Relaxed structures: Sc3Ru2Ga

In Sc3Ru2Ga, a fraction x of the Sc atoms was replaced by Hf. Every composition used one cell of 12 atoms with 6 of these sites, and the atoms and the lattice relaxed.

Sc3Ru2Ga (P4/mmm), relaxed in r2SCAN (our DFT code):
{"group": "P4/mmm", "cell": {"a": 3.264, "c": 9.638}, "sites": [["Ga", "1d", 0.5, 0.5, 0.5], ["Ru", "2h", 0.5, 0.5, 0.1674], ["Sc", "1a", 0, 0, 0], ["Sc", "2g", 0, 0, 0.3182]]}

Sc3Ru2Ga (P4/mmm), relaxed in PBEsol (our DFT code):
{"group": "P4/mmm", "cell": {"a": 3.234, "c": 9.562}, "sites": [["Ga", "1d", 0.5, 0.5, 0.5], ["Ru", "2h", 0.5, 0.5, 0.1673], ["Sc", "1a", 0, 0, 0], ["Sc", "2g", 0, 0, 0.3184]]}

Sc3Ru2Ga (P4/mmm), relaxed in r2SCAN+SOC (our DFT code):
{"group": "P4/mmm", "cell": {"a": 3.265, "c": 9.634}, "sites": [["Ga", "1d", 0.5, 0.5, 0.5], ["Ru", "2h", 0.5, 0.5, 0.1675], ["Sc", "1a", 0, 0, 0], ["Sc", "2g", 0, 0, 0.3181]]}

Sc3Ru2Ga (P4/mmm), relaxed in HISS (our DFT code):
{"group": "P4/mmm", "cell": {"a": 3.259, "c": 9.613}, "sites": [["Ga", "1d", 0.5, 0.5, 0.5], ["Ru", "2h", 0.5, 0.5, 0.1681], ["Sc", "1a", 0, 0, 0], ["Sc", "2g", 0, 0, 0.317]]}

HfSc2Ru2Ga (I4/mmm), relaxed in PBEsol (our DFT code):
{"group": "I4/mmm", "cell": {"a": 4.59, "c": 19.106}, "sites": [["Ga", "4d", 0, 0.5, 0.25], ["Hf", "4e", 0, 0, 0.16], ["Ru", "8g", 0, 0.5, 0.0854], ["Sc", "2a", 0, 0, 0], ["Sc", "2b", 0, 0, 0.5], ["Sc", "4e", 0, 0, 0.3382]]}

HfSc2Ru2Ga (I4/mmm), relaxed in r2SCAN+SOC (our DFT code):
{"group": "I4/mmm", "cell": {"a": 4.63, "c": 19.224}, "sites": [["Ga", "4d", 0, 0.5, 0.25], ["Hf", "4e", 0, 0, 0.1598], ["Ru", "8g", 0, 0.5, 0.0858], ["Sc", "2a", 0, 0, 0], ["Sc", "2b", 0, 0, 0.5], ["Sc", "4e", 0, 0, 0.3382]]}

Hf3Sc3Ru4Ga2 (I4/mmm), relaxed in PBEsol (our DFT code):
{"group": "I4/mmm", "cell": {"a": 4.576, "c": 19.235}, "sites": [["Ga", "4d", 0, 0.5, 0.25], ["Hf", "2a", 0, 0, 0], ["Hf", "4e", 0, 0, 0.3394], ["Ru", "8g", 0, 0.5, 0.0837], ["Sc", "2b", 0, 0, 0.5], ["Sc", "4e", 0, 0, 0.1633]]}

Hf3Sc3Ru4Ga2 (I4/mmm), relaxed in r2SCAN+SOC (our DFT code):
{"group": "I4/mmm", "cell": {"a": 4.611, "c": 19.373}, "sites": [["Ga", "4d", 0, 0.5, 0.25], ["Hf", "2a", 0, 0, 0], ["Hf", "4e", 0, 0, 0.3396], ["Ru", "8g", 0, 0.5, 0.0839], ["Sc", "2b", 0, 0, 0.5], ["Sc", "4e", 0, 0, 0.1634]]}

Hf3Sc3Ru4Ga2 (I4/mmm), relaxed in TM (VASP):
{"group": "I4/mmm", "cell": {"a": 4.599, "c": 19.252}, "sites": [["Ga", "4d", 0, 0.5, 0.25], ["Hf", "2a", 0, 0, 0], ["Hf", "4e", 0, 0, 0.339], ["Ru", "8g", 0, 0.5, 0.0839], ["Sc", "2b", 0, 0, 0.5], ["Sc", "4e", 0, 0, 0.164]]}

Hf3Sc3Ru4Ga2 (I4/mmm), relaxed in HISS (our DFT code):
{"group": "I4/mmm", "cell": {"a": 4.602, "c": 19.367}, "sites": [["Ga", "4d", 0, 0.5, 0.25], ["Hf", "2a", 0, 0, 0], ["Hf", "4e", 0, 0, 0.3401], ["Ru", "8g", 0, 0.5, 0.084], ["Sc", "2b", 0, 0, 0.5], ["Sc", "4e", 0, 0, 0.1629]]}

Hf3Sc3Ru4Ga2 (I4/mmm), relaxed in HSE06 (our DFT code):
{"group": "I4/mmm", "cell": {"a": 4.607, "c": 19.447}, "sites": [["Ga", "4d", 0, 0.5, 0.25], ["Hf", "2a", 0, 0, 0], ["Hf", "4e", 0, 0, 0.3403], ["Ru", "8g", 0, 0.5, 0.0838], ["Sc", "2b", 0, 0, 0.5], ["Sc", "4e", 0, 0, 0.1626]]}

Hf5ScRu4Ga2 (I4/mmm), relaxed in PBEsol (our DFT code):
{"group": "I4/mmm", "cell": {"a": 4.596, "c": 19.183}, "sites": [["Ga", "4d", 0, 0.5, 0.25], ["Hf", "2a", 0, 0, 0], ["Hf", "4e", 0, 0, 0.1624], ["Hf", "4e", 0, 0, 0.3376], ["Ru", "8g", 0, 0.5, 0.0846], ["Sc", "2b", 0, 0, 0.5]]}

Hf5ScRu4Ga2 (I4/mmm), relaxed in r2SCAN+SOC (our DFT code):
{"group": "I4/mmm", "cell": {"a": 4.628, "c": 19.285}, "sites": [["Ga", "4d", 0, 0.5, 0.25], ["Hf", "2a", 0, 0, 0], ["Hf", "4e", 0, 0, 0.1628], ["Hf", "4e", 0, 0, 0.3373], ["Ru", "8g", 0, 0.5, 0.0851], ["Sc", "2b", 0, 0, 0.5]]}

Hf3Ru2Ga (P4/mmm), relaxed in r2SCAN (our DFT code):
{"group": "P4/mmm", "cell": {"a": 3.262, "c": 9.75}, "sites": [["Ga", "1d", 0.5, 0.5, 0.5], ["Hf", "1a", 0, 0, 0], ["Hf", "2g", 0, 0, 0.3251], ["Ru", "2h", 0.5, 0.5, 0.1674]]}

Hf3Ru2Ga (P4/mmm), relaxed in PBEsol (our DFT code):
{"group": "P4/mmm", "cell": {"a": 3.239, "c": 9.707}, "sites": [["Ga", "1d", 0.5, 0.5, 0.5], ["Hf", "1a", 0, 0, 0], ["Hf", "2g", 0, 0, 0.3245], ["Ru", "2h", 0.5, 0.5, 0.1668]]}

Hf3Ru2Ga (P4/mmm), relaxed in r2SCAN+SOC (our DFT code):
{"group": "P4/mmm", "cell": {"a": 3.262, "c": 9.734}, "sites": [["Ga", "1d", 0.5, 0.5, 0.5], ["Hf", "1a", 0, 0, 0], ["Hf", "2g", 0, 0, 0.3254], ["Ru", "2h", 0.5, 0.5, 0.1675]]}

Hf3Ru2Ga (P4/mmm), relaxed in HISS (our DFT code):
{"group": "P4/mmm", "cell": {"a": 3.247, "c": 9.791}, "sites": [["Ga", "1d", 0.5, 0.5, 0.5], ["Hf", "1a", 0, 0, 0], ["Hf", "2g", 0, 0, 0.3244], ["Ru", "2h", 0.5, 0.5, 0.1659]]}
